V4CuGa (Cmmm)

V4CuGa was derived from V4AuGa (Cmmm) by replacing Au by Cu.

Method
We optimised the atoms and lattice with plane-wave r2SCAN in our DFT code, keeping the symmetry. For comparison we relaxed it with the hybrid HSE06 (our DFT code).

Computing times, on virtual CPUs of a shared Intel Xeon server
Method | k-points | One run
r2SCAN (our DFT code) | 9×9×8 | 2.1 min on 1 CPU
OFR2 (VASP) | 9×9×8 | not given
r2SCAN (our DFT code, second run) | 9×9×8 | 3.6 min on 2 CPUs
HSE06 (our DFT code) | 7×7×7 | 73 s on 4 CPUs
HISS (our DFT code) | 7×7×7 | 92 s on 4 CPUs
One run is the wall time to compute the 6-atom cell from scratch, at fixed geometry with those k-points, plus any analysis of its bands, orbitals and charges, which differs between methods.

The plasma energy is the unscreened one, from the bands' slopes on the Fermi surface, which was sampled on a fine grid of its own, and not on the k-mesh. It is not the plasmon's energy, which is shifted by transitions between bands. Among metals that have been measured, Drude fits to optical data mostly come within 10% of such values for simple and noble metals. They are up to about 40% lower for transition metals and their compounds, and lower still for strongly correlated ones. The mean over directions is a root mean square. The product ρλ of resistivity and mean free path follows from the Fermi surface alone, which was sampled on a fine grid of its own, and not on the k-mesh. It assumes one mean free path λ for all electrons, and gives neither ρ nor λ by itself. The smaller it is, the less resistivity a thin film's or wire's surfaces add. As a guide to real films it is rough: among metals that have been measured, fits to resistivity against thickness match it for some, and are larger for most, at times tenfold. The mean over directions is a harmonic one. HSE06 tends to make a metal's bands too wide and its moments too large, so a GGA is often nearer to measurement.

Structure
The crystal is orthorhombic (Cmmm). Its primitive cell in POSCAR format:
V4CuGa
1.0
2.1737 -4.2241 0
2.1737 4.2241 0
0 0 4.3526
V Ga Cu
4 1 1
Direct
0.6723 0.3277 0
0.3277 0.6723 0
0.8234 0.1766 0.5
0.1766 0.8234 0.5
0.5 0.5 0.5
0 0 0

Properties
Property | r2SCAN | HSE06
Formation energy (eV/atom) | −0.022 | −0.012
Volume per atom (Å³) | 13.32 | 13.35
Drude plasma energy (mean over directions), in eV | 3.69 | n/a
Resistivity times mean free path, ρλ (mean over directions), in 10⁻¹⁶ Ω m² | 9.01 | n/a

It has no band gap in r2SCAN, and the states at the Fermi level are mainly V d. It has none in HSE06 or HISS either.

Stability
At 0 K, PBEsol in our DFT code finds an imaginary vibration in a supercell of 162 atoms, which may only come from too few k-points, though HSE06 finds no imaginary vibration at the zone centre.